Relaxed structures: Rb2SrSn2S4

In Rb2SrSn2S4, every S atom was replaced by Se or Te. Each began in the structure of Rb2SrSn2S4, and the atoms and the lattice relaxed within its symmetry.

Rb2SrSn2Se4 (C2/m), relaxed in PBEsol (VASP):
{"group": "C2/m", "cell": {"a": 17.855, "b": 4.207, "c": 8.736, "beta": 117.89}, "sites": [["Rb", "4i", 0.1165, 0, 0.5453], ["Se", "4i", 0.0424, 0.5, 0.7884], ["Se", "4i", 0.19, 0, 0.2517], ["Sn", "4i", 0.1968, 0.5, 0.0502], ["Sr", "2a", 0, 0, 0]]}

Rb2SrSn2Te4 (C2/m), relaxed in PBEsol (VASP):
{"group": "C2/m", "cell": {"a": 18.546, "b": 4.429, "c": 9.268, "beta": 118.0}, "sites": [["Rb", "4i", 0.1159, 0, 0.5479], ["Sn", "4i", 0.2028, 0.5, 0.0506], ["Sr", "2a", 0, 0, 0], ["Te", "4i", 0.0422, 0.5, 0.7833], ["Te", "4i", 0.1961, 0, 0.2605]]}

Rb2SrSn2Te4 (C2/m), relaxed in r2SCAN (VASP):
{"group": "C2/m", "cell": {"a": 18.864, "b": 4.495, "c": 9.431, "beta": 118.13}, "sites": [["Rb", "4i", 0.1162, 0, 0.5469], ["Sn", "4i", 0.2023, 0.5, 0.0515], ["Sr", "2a", 0, 0, 0], ["Te", "4i", 0.0434, 0.5, 0.787], ["Te", "4i", 0.1951, 0, 0.2566]]}

Rb2SrSn2Se4 (C2/m), held on the lattice of Rb2SrSn2S4, relaxed in HSE06 (VASP):
{"group": "C2/m", "cell": {"a": 17.847, "b": 4.131, "c": 8.488, "beta": 116.93}, "sites": [["Rb", "4i", 0.115, 0, 0.5486], ["Se", "4i", 0.0452, 0.5, 0.7873], ["Se", "4i", 0.1881, 0, 0.2559], ["Sn", "4i", 0.1968, 0.5, 0.0529], ["Sr", "2a", 0, 0, 0]]}

Rb2SrSn2Se4 (C2/m), held on the lattice of Rb2SrSn2S4, relaxed in PBEsol (VASP):
{"group": "C2/m", "cell": {"a": 17.497, "b": 4.08, "c": 8.406, "beta": 117.64}, "sites": [["Rb", "4i", 0.114, 0, 0.548], ["Se", "4i", 0.042, 0.5, 0.7814], ["Se", "4i", 0.192, 0, 0.2644], ["Sn", "4i", 0.198, 0.5, 0.0529], ["Sr", "2a", 0, 0, 0]]}

Rb2SrSn2Se4 (C2/m), held on the lattice of Rb2SrSn2S4, relaxed in r2SCAN (VASP):
{"group": "C2/m", "cell": {"a": 17.725, "b": 4.118, "c": 8.524, "beta": 117.84}, "sites": [["Rb", "4i", 0.1136, 0, 0.5457], ["Se", "4i", 0.0439, 0.5, 0.7856], ["Se", "4i", 0.1912, 0, 0.2611], ["Sn", "4i", 0.1984, 0.5, 0.0545], ["Sr", "2a", 0, 0, 0]]}
